Relaxed structures: CrNbN2

The Cr and Nb atoms of CrNbN2 were arranged in different patterns on the sites that they share. All patterns used one cell of 16 atoms with 8 of these sites, and the atoms and the lattice relaxed.

CrNbN2 (R-3m), spin-polarized, relaxed in PBEsol:
{"group": "R-3m", "cell": {"a": 3.036, "c": 14.175}, "sites": [["Cr", "3b", 0, 0, 0.5], ["N", "6c", 0, 0, 0.2422], ["Nb", "3a", 0, 0, 0]]}
